Relaxed structures: InAu2Sb

A uniaxial stress strained InAu2Sb along [1-100]. Positive strain is tensile. Indices refer to the conventional cell of the ordered crystal (R-3m). The atoms and the rest of the lattice relaxed, so that the only stress is the imposed one.

InAu2Sb (R-3m), relaxed in optB86b-vdW (VASP):
{"group": "R-3m", "cell": {"a": 4.207, "c": 17.96}, "sites": [["Au", "6c", 0, 0, 0.2505], ["In", "3a", 0, 0, 0], ["Sb", "3b", 0, 0, 0.5]]}

InAu2Sb (R-3m), relaxed in r2SCAN+SOC (our DFT code):
{"group": "R-3m", "cell": {"a": 4.162, "c": 18.151}, "sites": [["Au", "6c", 0, 0, 0.2505], ["In", "3a", 0, 0, 0], ["Sb", "3b", 0, 0, 0.5]]}

InAu2Sb (R-3m), relaxed in mBEEF (VASP):
{"group": "R-3m", "cell": {"a": 4.144, "c": 18.048}, "sites": [["Au", "6c", 0, 0, 0.2487], ["In", "3a", 0, 0, 0], ["Sb", "3b", 0, 0, 0.5]]}

InAu2Sb (R-3m), relaxed in HSE06 (our DFT code):
{"group": "R-3m", "cell": {"a": 4.173, "c": 18.282}, "sites": [["Au", "6c", 0, 0, 0.2495], ["In", "3a", 0, 0, 0], ["Sb", "3b", 0, 0, 0.5]]}

InAu2Sb (R-3m), relaxed in HSEsol (our DFT code):
{"group": "R-3m", "cell": {"a": 4.127, "c": 18.03}, "sites": [["Au", "6c", 0, 0, 0.2502], ["In", "3a", 0, 0, 0], ["Sb", "3b", 0, 0, 0.5]]}

InAu2Sb (R-3m), relaxed in LDA (SIESTA) (doubtful: it relaxed to a cell whose proportions differ from the given one's by over 8%):
{"group": "R-3m", "cell": {"a": 4.246, "c": 16.561}, "sites": [["Au", "6c", 0, 0, 0.2528], ["In", "3a", 0, 0, 0], ["Sb", "3b", 0, 0, 0.5]]}

InAu2Sb (R-3m), +0.8% uniaxial strain along [1-100], relaxed in r2SCAN (our DFT code):
{"group": "C2/m", "cell": {"a": 7.304, "b": 4.161, "c": 6.476, "beta": 111.57}, "sites": [["Au", "4i", 0.2497, 0.5, 0.2491], ["In", "2a", 0, 0, 0], ["Sb", "2d", 0, 0.5, 0.5]]}

InAu2Sb (R-3m), +0.8% uniaxial strain along [1-100], relaxed in PBEsol (our DFT code):
{"group": "C2/m", "cell": {"a": 7.284, "b": 4.151, "c": 6.352, "beta": 111.98}, "sites": [["Au", "4i", 0.2494, 0.5, 0.2482], ["In", "2a", 0, 0, 0], ["Sb", "2d", 0, 0.5, 0.5]]}

InAu2Sb (R-3m), +0.8% uniaxial strain along [1-100], relaxed in r2SCAN+SOC (our DFT code):
{"group": "C2/m", "cell": {"a": 7.265, "b": 4.143, "c": 6.482, "beta": 111.43}, "sites": [["Au", "4i", 0.2496, 0.5, 0.2485], ["In", "2a", 0, 0, 0], ["Sb", "2d", 0, 0.5, 0.5]]}

InAu2Sb (R-3m), +0.8% uniaxial strain along [1-100], relaxed in mBEEF (VASP):
{"group": "C2/m", "cell": {"a": 7.234, "b": 4.124, "c": 6.447, "beta": 111.49}, "sites": [["Au", "4i", 0.2487, 0, 0.7462], ["In", "2a", 0, 0, 0], ["Sb", "2d", 0, 0.5, 0.5]]}

InAu2Sb (R-3m), +0.8% uniaxial strain along [1-100], relaxed in HSE06 (our DFT code):
{"group": "C2/m", "cell": {"a": 7.283, "b": 4.126, "c": 6.548, "beta": 110.88}, "sites": [["Au", "4i", 0.2495, 0, 0.7485], ["In", "2a", 0, 0, 0], ["Sb", "2d", 0, 0.5, 0.5]]}

InAu2Sb (R-3m), +0.8% uniaxial strain along [1-100], relaxed in HSEsol (our DFT code):
{"group": "C2/m", "cell": {"a": 7.207, "b": 4.023, "c": 6.502, "beta": 109.88}, "sites": [["Au", "4i", 0.2499, 0, 0.7506], ["In", "2a", 0, 0, 0], ["Sb", "2d", 0, 0.5, 0.5]]}

InAu2Sb (R-3m), +0.8% uniaxial strain along [1-100], relaxed in LDA (SIESTA) (doubtful: it relaxed to a cell whose proportions differ from the given one's by over 8%):
{"group": "C2/m", "cell": {"a": 7.412, "b": 4.221, "c": 6.014, "beta": 113.63}, "sites": [["Au", "4i", 0.2473, 0.5, 0.2414], ["In", "2a", 0, 0, 0], ["Sb", "2d", 0, 0.5, 0.5]]}

InAu2Sb (R-3m), +1.6% uniaxial strain along [1-100], relaxed in r2SCAN (our DFT code):
{"group": "C2/m", "cell": {"a": 7.362, "b": 4.126, "c": 6.462, "beta": 111.12}, "sites": [["Au", "4i", 0.2497, 0.5, 0.2491], ["In", "2a", 0, 0, 0], ["Sb", "2d", 0, 0.5, 0.5]]}

InAu2Sb (R-3m), +1.6% uniaxial strain along [1-100], relaxed in PBEsol (our DFT code):
{"group": "C2/m", "cell": {"a": 7.342, "b": 4.123, "c": 6.33, "beta": 111.65}, "sites": [["Au", "4i", 0.2495, 0.5, 0.2481], ["In", "2a", 0, 0, 0], ["Sb", "2d", 0, 0.5, 0.5]]}

InAu2Sb (R-3m), +1.6% uniaxial strain along [1-100], relaxed in r2SCAN+SOC (our DFT code):
{"group": "C2/m", "cell": {"a": 7.322, "b": 4.114, "c": 6.461, "beta": 111.07}, "sites": [["Au", "4i", 0.2496, 0.5, 0.2485], ["In", "2a", 0, 0, 0], ["Sb", "2d", 0, 0.5, 0.5]]}

InAu2Sb (R-3m), +1.6% uniaxial strain along [1-100], relaxed in mBEEF (VASP):
{"group": "C2/m", "cell": {"a": 7.292, "b": 4.097, "c": 6.427, "beta": 111.13}, "sites": [["Au", "4i", 0.2487, 0, 0.7462], ["In", "2a", 0, 0, 0], ["Sb", "2d", 0, 0.5, 0.5]]}

InAu2Sb (R-3m), +1.6% uniaxial strain along [1-100], relaxed in HSE06 (our DFT code):
{"group": "C2/m", "cell": {"a": 7.343, "b": 4.067, "c": 6.547, "beta": 109.94}, "sites": [["Au", "4i", 0.2494, 0, 0.7487], ["In", "2a", 0, 0, 0], ["Sb", "2d", 0, 0.5, 0.5]]}

InAu2Sb (R-3m), +1.6% uniaxial strain along [1-100], relaxed in HSEsol (our DFT code):
{"group": "C2/m", "cell": {"a": 7.267, "b": 3.963, "c": 6.5, "beta": 108.9}, "sites": [["Au", "4i", 0.2498, 0, 0.7507], ["In", "2a", 0, 0, 0], ["Sb", "2d", 0, 0.5, 0.5]]}

InAu2Sb (R-3m), +1.6% uniaxial strain along [1-100], relaxed in LDA (SIESTA) (doubtful: it relaxed to a cell whose proportions differ from the given one's by over 8%):
{"group": "C2/m", "cell": {"a": 7.471, "b": 4.199, "c": 5.984, "beta": 113.34}, "sites": [["Au", "4i", 0.2474, 0.5, 0.2412], ["In", "2a", 0, 0, 0], ["Sb", "2d", 0, 0.5, 0.5]]}

InAu2Sb (R-3m), +2.4% uniaxial strain along [1-100], relaxed in r2SCAN (our DFT code):
{"group": "C2/m", "cell": {"a": 7.422, "b": 3.879, "c": 6.66, "beta": 107.61}, "sites": [["Au", "4i", 0.2495, 0.5, 0.2481], ["In", "2a", 0, 0, 0], ["Sb", "2d", 0, 0.5, 0.5]]}

InAu2Sb (R-3m), +2.4% uniaxial strain along [1-100], relaxed in PBEsol (our DFT code):
{"group": "C2/m", "cell": {"a": 7.408, "b": 3.764, "c": 6.646, "beta": 106.6}, "sites": [["Au", "4i", 0.2494, 0.5, 0.2475], ["In", "2a", 0, 0, 0], ["Sb", "2d", 0, 0.5, 0.5]]}

InAu2Sb (R-3m), +2.4% uniaxial strain along [1-100], relaxed in optB86b-vdW (VASP):
{"group": "C2/m", "cell": {"a": 7.469, "b": 3.813, "c": 6.713, "beta": 106.72}, "sites": [["Au", "4i", 0.2495, 0.5, 0.2477], ["In", "2a", 0, 0, 0], ["Sb", "2d", 0, 0.5, 0.5]]}

InAu2Sb (R-3m), +2.4% uniaxial strain along [1-100], relaxed in r2SCAN+SOC (our DFT code):
{"group": "C2/m", "cell": {"a": 7.38, "b": 3.904, "c": 6.624, "beta": 108.01}, "sites": [["Au", "4i", 0.2496, 0.5, 0.2479], ["In", "2a", 0, 0, 0], ["Sb", "2d", 0, 0.5, 0.5]]}

InAu2Sb (R-3m), +2.4% uniaxial strain along [1-100], relaxed in mBEEF (VASP):
{"group": "C2/m", "cell": {"a": 7.35, "b": 3.842, "c": 6.657, "beta": 107.64}, "sites": [["Au", "4i", 0.2492, 0, 0.7472], ["In", "2a", 0, 0, 0], ["Sb", "2d", 0, 0.5, 0.5]]}

InAu2Sb (R-3m), +2.4% uniaxial strain along [1-100], relaxed in HSE06 (our DFT code):
{"group": "C2/m", "cell": {"a": 7.398, "b": 3.965, "c": 6.593, "beta": 108.36}, "sites": [["Au", "4i", 0.2493, 0, 0.7492], ["In", "2a", 0, 0, 0], ["Sb", "2d", 0, 0.5, 0.5]]}

InAu2Sb (R-3m), +2.4% uniaxial strain along [1-100], relaxed in HSEsol (our DFT code):
{"group": "C2/m", "cell": {"a": 7.319, "b": 3.933, "c": 6.486, "beta": 108.54}, "sites": [["Au", "4i", 0.2497, 0, 0.7509], ["In", "2a", 0, 0, 0], ["Sb", "2d", 0, 0.5, 0.5]]}

InAu2Sb (R-3m), +2.4% uniaxial strain along [1-100], relaxed in LDA (SIESTA) (doubtful: it relaxed to a cell whose proportions differ from the given one's by over 8%):
{"group": "C2/m", "cell": {"a": 7.533, "b": 3.946, "c": 6.15, "beta": 109.32}, "sites": [["Au", "4i", 0.2483, 0.5, 0.2423], ["In", "2a", 0, 0, 0], ["Sb", "2d", 0, 0.5, 0.5]]}

InAu2Sb (R-3m), +2.4% uniaxial strain along [1-100], other dimensions held, relaxed in r2SCAN (our DFT code):
{"group": "C2/m", "cell": {"a": 7.42, "b": 4.183, "c": 6.522, "beta": 112.29}, "sites": [["Au", "4i", 0.2492, 0.5, 0.2502], ["In", "2a", 0, 0, 0], ["Sb", "2d", 0, 0.5, 0.5]]}

InAu2Sb (R-3m), +2.4% uniaxial strain along [1-100], other dimensions held, relaxed in PBEsol (our DFT code):
{"group": "C2/m", "cell": {"a": 7.4, "b": 4.172, "c": 6.398, "beta": 112.68}, "sites": [["Au", "4i", 0.2491, 0.5, 0.2492], ["In", "2a", 0, 0, 0], ["Sb", "2d", 0, 0.5, 0.5]]}

InAu2Sb (R-3m), +2.4% uniaxial strain along [1-100], other dimensions held, relaxed in r2SCAN+SOC (our DFT code):
{"group": "C2/m", "cell": {"a": 7.38, "b": 4.161, "c": 6.536, "beta": 112.11}, "sites": [["Au", "4i", 0.2491, 0.5, 0.2495], ["In", "2a", 0, 0, 0], ["Sb", "2d", 0, 0.5, 0.5]]}

InAu2Sb (R-3m), +2.4% uniaxial strain along [1-100], other dimensions held, relaxed in mBEEF (VASP):
{"group": "C2/m", "cell": {"a": 7.349, "b": 4.143, "c": 6.496, "beta": 112.15}, "sites": [["Au", "4i", 0.2492, 0, 0.7447], ["In", "2a", 0, 0, 0], ["Sb", "2d", 0, 0.5, 0.5]]}

InAu2Sb (R-3m), +2.4% uniaxial strain along [1-100], other dimensions held, relaxed in HSE06 (our DFT code):
{"group": "C2/m", "cell": {"a": 7.399, "b": 4.171, "c": 6.575, "beta": 112.03}, "sites": [["Au", "4i", 0.2499, 0.5, 0.2529], ["In", "2a", 0, 0, 0], ["Sb", "2d", 0, 0.5, 0.5]]}

InAu2Sb (R-3m), +2.4% uniaxial strain along [1-100], other dimensions held, relaxed in HSEsol (our DFT code):
{"group": "C2/m", "cell": {"a": 7.32, "b": 4.127, "c": 6.487, "beta": 112.1}, "sites": [["Au", "4i", 0.2493, 0.5, 0.2506], ["In", "2a", 0, 0, 0], ["Sb", "2d", 0, 0.5, 0.5]]}

InAu2Sb (R-3m), +2.4% uniaxial strain along [1-100], other dimensions held, relaxed in LDA (SIESTA) (doubtful: it relaxed to a cell whose proportions differ from the given one's by over 8%):
{"group": "C2/m", "cell": {"a": 7.529, "b": 4.245, "c": 6.064, "beta": 114.45}, "sites": [["Au", "4i", 0.2469, 0.5, 0.2415], ["In", "2a", 0, 0, 0], ["Sb", "2d", 0, 0.5, 0.5]]}
